Relaxed structures: LaY2RhPd2Al3

A uniaxial stress strained LaY2RhPd2Al3 along [001]. Positive strain is tensile. Indices refer to the conventional cell of the ordered crystal (Amm2). On the hexagonal axes of the simpler crystal in which Y and La aren't told apart, [001] is of the type <11-20>. The atoms and the rest of the lattice relaxed, so that the only stress is the imposed one.

LaY2RhPd2Al3 (Amm2), relaxed in r2SCAN (VASP):
{"group": "Amm2", "cell": {"a": 4.099, "b": 12.353, "c": 7.242}, "sites": [["Al", "2b", 0.5, 0, 0.3664], ["Al", "4e", 0.5, 0.1172, 0.696], ["La", "2a", 0, 0, 0.0075], ["Pd", "4e", 0.5, 0.1705, 0.0905], ["Rh", "2a", 0, 0, 0.5884], ["Y", "4d", 0, 0.2057, 0.381]]}

LaY2RhPd2Al3 (Amm2), relaxed in PBEsol (VASP):
{"group": "Amm2", "cell": {"a": 4.041, "b": 12.287, "c": 7.177}, "sites": [["Al", "2b", 0.5, 0, 0.3633], ["Al", "4e", 0.5, 0.1197, 0.699], ["La", "2a", 0, 0, 0.0066], ["Pd", "4e", 0.5, 0.169, 0.089], ["Rh", "2a", 0, 0, 0.5903], ["Y", "4d", 0, 0.2057, 0.3804]]}

LaY2RhPd2Al3 (Amm2), -3% uniaxial strain along [001], relaxed in r2SCAN (VASP):
{"group": "Amm2", "cell": {"a": 4.195, "b": 12.325, "c": 7.03}, "sites": [["Al", "2b", 0.5, 0, 0.6342], ["Al", "4e", 0.5, 0.1166, 0.3023], ["La", "2a", 0, 0, 0.9924], ["Pd", "4e", 0.5, 0.1711, 0.9112], ["Rh", "2a", 0, 0, 0.4125], ["Y", "4d", 0, 0.2048, 0.6185]]}

LaY2RhPd2Al3 (Amm2), -3% uniaxial strain along [001], relaxed in PBEsol (VASP):
{"group": "Amm2", "cell": {"a": 4.168, "b": 12.192, "c": 6.957}, "sites": [["Al", "2b", 0.5, 0, 0.6371], ["Al", "4e", 0.5, 0.1184, 0.3004], ["La", "2a", 0, 0, 0.9934], ["Pd", "4e", 0.5, 0.1697, 0.9114], ["Rh", "2a", 0, 0, 0.4108], ["Y", "4d", 0, 0.2051, 0.619]]}

LaY2RhPd2Al3 (Amm2), -1.5% uniaxial strain along [001], relaxed in r2SCAN (VASP):
{"group": "Amm2", "cell": {"a": 4.163, "b": 12.293, "c": 7.139}, "sites": [["Al", "2b", 0.5, 0, 0.3661], ["Al", "4e", 0.5, 0.1165, 0.6967], ["La", "2a", 0, 0, 0.0075], ["Pd", "4e", 0.5, 0.1709, 0.0897], ["Rh", "2a", 0, 0, 0.5876], ["Y", "4d", 0, 0.2052, 0.3815]]}

LaY2RhPd2Al3 (Amm2), -1.5% uniaxial strain along [001], relaxed in PBEsol (VASP):
{"group": "Amm2", "cell": {"a": 4.126, "b": 12.185, "c": 7.065}, "sites": [["Al", "2b", 0.5, 0, 0.3633], ["Al", "4e", 0.5, 0.1186, 0.6992], ["La", "2a", 0, 0, 0.0063], ["Pd", "4e", 0.5, 0.1694, 0.0889], ["Rh", "2a", 0, 0, 0.5895], ["Y", "4d", 0, 0.2054, 0.3809]]}

LaY2RhPd2Al3 (Amm2), +1.5% uniaxial strain along [001], relaxed in r2SCAN (VASP):
{"group": "Amm2", "cell": {"a": 4.0, "b": 12.485, "c": 7.356}, "sites": [["Al", "2b", 0.5, 0, 0.3662], ["Al", "4e", 0.5, 0.1187, 0.6961], ["La", "2a", 0, 0, 0.0082], ["Pd", "4e", 0.5, 0.17, 0.0903], ["Rh", "2a", 0, 0, 0.5898], ["Y", "4d", 0, 0.2062, 0.3799]]}

LaY2RhPd2Al3 (Amm2), +1.5% uniaxial strain along [001], relaxed in PBEsol (VASP):
{"group": "Amm2", "cell": {"a": 3.958, "b": 12.388, "c": 7.28}, "sites": [["Al", "2b", 0.5, 0, 0.3628], ["Al", "4e", 0.5, 0.1209, 0.6992], ["La", "2a", 0, 0, 0.0072], ["Pd", "4e", 0.5, 0.1686, 0.0889], ["Rh", "2a", 0, 0, 0.5912], ["Y", "4d", 0, 0.206, 0.3797]]}

LaY2RhPd2Al3 (Amm2), +3% uniaxial strain along [001], relaxed in r2SCAN (VASP):
{"group": "Amm2", "cell": {"a": 3.935, "b": 12.54, "c": 7.465}, "sites": [["Al", "2b", 0.5, 0, 0.3654], ["Al", "4e", 0.5, 0.1194, 0.6958], ["La", "2a", 0, 0, 0.0084], ["Pd", "4e", 0.5, 0.1697, 0.0911], ["Rh", "2a", 0, 0, 0.5903], ["Y", "4d", 0, 0.2065, 0.3796]]}

LaY2RhPd2Al3 (Amm2), +3% uniaxial strain along [001], relaxed in PBEsol (VASP):
{"group": "Amm2", "cell": {"a": 3.905, "b": 12.415, "c": 7.388}, "sites": [["Al", "2b", 0.5, 0, 0.362], ["Al", "4e", 0.5, 0.1213, 0.6989], ["La", "2a", 0, 0, 0.0071], ["Pd", "4e", 0.5, 0.1685, 0.0897], ["Rh", "2a", 0, 0, 0.591], ["Y", "4d", 0, 0.2061, 0.3798]]}

LaY2RhPd2Al3 (Amm2), +3% uniaxial strain along [001], other dimensions held, relaxed in r2SCAN (VASP):
{"group": "Amm2", "cell": {"a": 4.094, "b": 12.36, "c": 7.465}, "sites": [["Al", "2b", 0.5, 0, 0.3652], ["Al", "4e", 0.5, 0.1166, 0.692], ["La", "2a", 0, 0, 0.0061], ["Pd", "4e", 0.5, 0.1708, 0.0952], ["Rh", "2a", 0, 0, 0.5881], ["Y", "4d", 0, 0.2062, 0.3816]]}

LaY2RhPd2Al3 (Amm2), +3% uniaxial strain along [001], other dimensions held, relaxed in PBEsol (VASP):
{"group": "Amm2", "cell": {"a": 4.045, "b": 12.282, "c": 7.388}, "sites": [["Al", "2b", 0.5, 0, 0.3627], ["Al", "4e", 0.5, 0.1192, 0.697], ["La", "2a", 0, 0, 0.006], ["Pd", "4e", 0.5, 0.1691, 0.0916], ["Rh", "2a", 0, 0, 0.5893], ["Y", "4d", 0, 0.2061, 0.3809]]}
